ZrTaSi (Pnma)

ZrTaSi was derived from HfTaSi (Pnma; itself made from HfMoSi by substitution) by replacing Hf by Zr.

PBEsol: plane-wave DFT (VASP), gave the structure
MACE-MPA-0: machine-learned potential, relaxed for itself

Computing times, on virtual CPUs of a shared server
Method | k-points | One run
PBEsol (VASP) | 5×9×4 | 2.3 min on 2 CPUs
SCAN (VASP) | 5×9×4 | 4.2 min on 4 CPUs
MACE-MPA-0 | n/a | under 1 s on 1 CPU
One run is the wall time to compute the 12-atom cell from scratch, at fixed geometry with those k-points, plus any analysis of its bands, orbitals and charges, which differs between methods.

The density of states is a broadened average over interpolated bands, and can be 20% or more from the value at the Fermi level itself.

Formation energy (eV/atom): PBEsol gives −0.780, MACE-MPA-0 gives −0.738
Volume per atom (Å³): PBEsol gives 17.57, MACE-MPA-0 gives 17.86
Bulk modulus (GPa): MACE-MPA-0 gives 163
Density of states within 0.4 eV of E_F (states/eV per atom): PBEsol gives 0.55

It has no band gap in PBEsol, and the states at the Fermi level are mainly Ta d and Zr d.

At 0 K, MACE-MPA-0 finds no imaginary vibration in a supercell of 48 atoms.

Orthorhombic, Pnma (No. 62), with a = 6.947 Å, b = 3.604 Å, c = 8.419 Å
Si 4c (0.246, 3/4, 0.140)
Zr 4c (0.044, 1/4, 0.332)
Ta 4c (0.132, 1/4, 0.940)